Relaxed structures: LaFe2Si

One point defect at a time was put into LaFe2Si: Si vacancy; Si-on-Fe antisite (site 1 of 2); Fe vacancy (site 2 of 2). The perfect cell has 32 atoms. Its lattice was held, and the atoms relaxed.

LaFe2Si (R3m), spin-polarized, relaxed in r2SCAN:
{"group": "R3m", "cell": {"a": 4.074, "c": 16.02}, "sites": [["Fe", "3a", 0, 0, 0.4957], ["Fe", "3a", 0, 0, 0.8048], ["La", "3a", 0, 0, 0.0016], ["Si", "3a", 0, 0, 0.192]]}

LaFe2Si (R3m), spin-polarized, relaxed in r2SCAN+rVV10:
{"group": "R3m", "cell": {"a": 4.053, "c": 15.959}, "sites": [["Fe", "3a", 0, 0, 0.4955], ["Fe", "3a", 0, 0, 0.8042], ["La", "3a", 0, 0, 0.0017], ["Si", "3a", 0, 0, 0.1927]]}

A neutral Si vacancy in LaFe2Si (R3m), 32-atom cell, spin-polarized, relaxed in r2SCAN:
{"group": "R3m", "cell": {"a": 8.148, "c": 32.041}, "sites": [["Fe", "3a", 0, 0, 0.0963], ["Fe", "3a", 0, 0, 0.2508], ["Fe", "3a", 0, 0, 0.5952], ["Fe", "3a", 0, 0, 0.7519], ["Fe", "9b", 0.1671, 0.3342, 0.0862], ["Fe", "9b", 0.1675, 0.3351, 0.4328], ["Fe", "9b", 0.168, 0.336, 0.9326], ["Fe", "9b", 0.1705, 0.341, 0.582], ["La", "3a", 0, 0, 0.4992], ["La", "3a", 0, 0, 0.998], ["La", "9b", 0.0012, 0.5006, 0.0004], ["La", "9b", 0.1707, 0.3413, 0.8332], ["Si", "3a", 0, 0, 0.4042], ["Si", "9b", 0.0014, 0.5007, 0.9042], ["Si", "9b", 0.167, 0.334, 0.7376]]}

A neutral Si vacancy in LaFe2Si (R3m), 32-atom cell, spin-polarized, relaxed in PBEsol:
{"group": "R3m", "cell": {"a": 7.82, "c": 31.465}, "sites": [["Fe", "3a", 0, 0, 0.0988], ["Fe", "3a", 0, 0, 0.2548], ["Fe", "3a", 0, 0, 0.5971], ["Fe", "3a", 0, 0, 0.7556], ["Fe", "9b", 0.0005, 0.5002, 0.755], ["Fe", "9b", 0.0076, 0.5038, 0.5961], ["Fe", "9b", 0.167, 0.334, 0.4308], ["Fe", "9b", 0.1688, 0.3376, 0.5866], ["La", "3a", 0, 0, 0.4999], ["La", "3a", 0, 0, 0.997], ["La", "9b", 0.0001, 0.5001, 0.9997], ["La", "9b", 0.0015, 0.5007, 0.5012], ["Si", "3a", 0, 0, 0.4011], ["Si", "9b", 0.0004, 0.5002, 0.9017], ["Si", "9b", 0.1675, 0.335, 0.7349]]}

A neutral Si vacancy in LaFe2Si (R3m), 32-atom cell, spin-polarized, relaxed in r2SCAN+rVV10:
{"group": "R3m", "cell": {"a": 8.106, "c": 31.919}, "sites": [["Fe", "3a", 0, 0, 0.097], ["Fe", "3a", 0, 0, 0.2512], ["Fe", "3a", 0, 0, 0.5941], ["Fe", "3a", 0, 0, 0.7525], ["Fe", "9b", 0.1669, 0.3339, 0.086], ["Fe", "9b", 0.1672, 0.3344, 0.4334], ["Fe", "9b", 0.1679, 0.3359, 0.9333], ["Fe", "9b", 0.1718, 0.3436, 0.5815], ["La", "3a", 0, 0, 0.499], ["La", "3a", 0, 0, 0.9986], ["La", "9b", 0.1675, 0.335, 0.3337], ["La", "9b", 0.1703, 0.3405, 0.8331], ["Si", "3a", 0, 0, 0.4039], ["Si", "9b", 0.0006, 0.5003, 0.4038], ["Si", "9b", 0.0014, 0.5007, 0.9039]]}

A neutral Si-on-Fe antisite (site 1 of 2) in LaFe2Si (R3m), 32-atom cell, spin-polarized, relaxed in r2SCAN:
{"group": "R3m", "cell": {"a": 8.148, "c": 32.041}, "sites": [["Fe", "3a", 0, 0, 0.0978], ["Fe", "3a", 0, 0, 0.2537], ["Fe", "3a", 0, 0, 0.7524], ["Fe", "9b", 0.0003, 0.5001, 0.7519], ["Fe", "9b", 0.0007, 0.5004, 0.0963], ["Fe", "9b", 0.0031, 0.5015, 0.5972], ["Fe", "9b", 0.0066, 0.5033, 0.2519], ["La", "3a", 0, 0, 0.4996], ["La", "3a", 0, 0, 0.9989], ["La", "9b", 0.0044, 0.5022, 0.4991], ["La", "9b", 0.0051, 0.5025, 0.9998], ["Si", "3a", 0, 0, 0.4046], ["Si", "3a", 0, 0, 0.6059], ["Si", "3a", 0, 0, 0.903], ["Si", "9b", 0.0003, 0.5001, 0.4038], ["Si", "9b", 0.0054, 0.5027, 0.9026]]}

A neutral Si-on-Fe antisite (site 1 of 2) in LaFe2Si (R3m), 32-atom cell, spin-polarized, relaxed in PBEsol:
{"group": "R3m", "cell": {"a": 7.82, "c": 31.465}, "sites": [["Fe", "3a", 0, 0, 0.097], ["Fe", "3a", 0, 0, 0.2531], ["Fe", "3a", 0, 0, 0.7547], ["Fe", "9b", 0.0003, 0.5002, 0.7544], ["Fe", "9b", 0.1667, 0.3335, 0.4305], ["Fe", "9b", 0.1678, 0.3355, 0.931], ["Fe", "9b", 0.169, 0.338, 0.5869], ["La", "3a", 0, 0, 0.4995], ["La", "3a", 0, 0, 0.9997], ["La", "9b", 0.0048, 0.5024, 0.0005], ["La", "9b", 0.1673, 0.3346, 0.8335], ["Si", "3a", 0, 0, 0.4015], ["Si", "3a", 0, 0, 0.6021], ["Si", "3a", 0, 0, 0.9008], ["Si", "9b", 0.0001, 0.5, 0.4012], ["Si", "9b", 0.1679, 0.3359, 0.2337]]}

A neutral Si-on-Fe antisite (site 1 of 2) in LaFe2Si (R3m), 32-atom cell, spin-polarized, relaxed in r2SCAN+rVV10:
{"group": "R3m", "cell": {"a": 8.106, "c": 31.919}, "sites": [["Fe", "3a", 0, 0, 0.0981], ["Fe", "3a", 0, 0, 0.254], ["Fe", "3a", 0, 0, 0.7521], ["Fe", "9b", 0.0001, 0.5001, 0.7519], ["Fe", "9b", 0.0003, 0.5001, 0.0969], ["Fe", "9b", 0.0033, 0.5016, 0.5972], ["Fe", "9b", 0.0066, 0.5033, 0.252], ["La", "3a", 0, 0, 0.4995], ["La", "3a", 0, 0, 0.9988], ["La", "9b", 0.0034, 0.5017, 0.4989], ["La", "9b", 0.0063, 0.5032, 0], ["Si", "3a", 0, 0, 0.4043], ["Si", "3a", 0, 0, 0.6061], ["Si", "3a", 0, 0, 0.9026], ["Si", "9b", 0.0055, 0.5027, 0.9023], ["Si", "9b", 0.1668, 0.3336, 0.7367]]}

A neutral Fe vacancy (site 2 of 2) in LaFe2Si (R3m), 32-atom cell, spin-polarized, relaxed in r2SCAN:
{"group": "R3m", "cell": {"a": 8.148, "c": 32.041}, "sites": [["Fe", "3a", 0, 0, 0.097], ["Fe", "3a", 0, 0, 0.5971], ["Fe", "3a", 0, 0, 0.7519], ["Fe", "9b", 0.0002, 0.5001, 0.0978], ["Fe", "9b", 0.1669, 0.3339, 0.0852], ["Fe", "9b", 0.1695, 0.339, 0.5892], ["Fe", "9b", 0.1781, 0.3563, 0.9272], ["La", "3a", 0, 0, 0.4976], ["La", "3a", 0, 0, 0.9989], ["La", "9b", 0.0028, 0.5014, 0.4988], ["La", "9b", 0.1706, 0.3413, 0.334], ["Si", "3a", 0, 0, 0.4023], ["Si", "3a", 0, 0, 0.9036], ["Si", "9b", 0.1668, 0.3337, 0.7371], ["Si", "9b", 0.1733, 0.3466, 0.2374]]}

A neutral Fe vacancy (site 2 of 2) in LaFe2Si (R3m), 32-atom cell, spin-polarized, relaxed in PBEsol:
{"group": "R3m", "cell": {"a": 7.82, "c": 31.465}, "sites": [["Fe", "3a", 0, 0, 0.0979], ["Fe", "3a", 0, 0, 0.5954], ["Fe", "3a", 0, 0, 0.7552], ["Fe", "9b", 0.0006, 0.5003, 0.0974], ["Fe", "9b", 0.0062, 0.5031, 0.2527], ["Fe", "9b", 0.1668, 0.3336, 0.0884], ["Fe", "9b", 0.1705, 0.341, 0.9293], ["La", "3a", 0, 0, 0.5006], ["La", "3a", 0, 0, 0.9996], ["La", "9b", 0.0042, 0.5021, 0.4995], ["La", "9b", 0.1686, 0.3373, 0.3338], ["Si", "3a", 0, 0, 0.4006], ["Si", "3a", 0, 0, 0.904], ["Si", "9b", 0.0111, 0.5056, 0.9031], ["Si", "9b", 0.1669, 0.3338, 0.7344]]}

A neutral Fe vacancy (site 2 of 2) in LaFe2Si (R3m), 32-atom cell, spin-polarized, relaxed in r2SCAN+rVV10:
{"group": "R3m", "cell": {"a": 8.106, "c": 31.919}, "sites": [["Fe", "3a", 0, 0, 0.0976], ["Fe", "3a", 0, 0, 0.5974], ["Fe", "3a", 0, 0, 0.7519], ["Fe", "9b", 0.0002, 0.5001, 0.0983], ["Fe", "9b", 0.1669, 0.3339, 0.0852], ["Fe", "9b", 0.1695, 0.3389, 0.5892], ["Fe", "9b", 0.1787, 0.3573, 0.9275], ["La", "3a", 0, 0, 0.4976], ["La", "3a", 0, 0, 0.9991], ["La", "9b", 0.0022, 0.5011, 0.4987], ["La", "9b", 0.1702, 0.3405, 0.334], ["Si", "3a", 0, 0, 0.4021], ["Si", "3a", 0, 0, 0.9035], ["Si", "9b", 0.1669, 0.3338, 0.7368], ["Si", "9b", 0.1731, 0.3461, 0.2371]]}
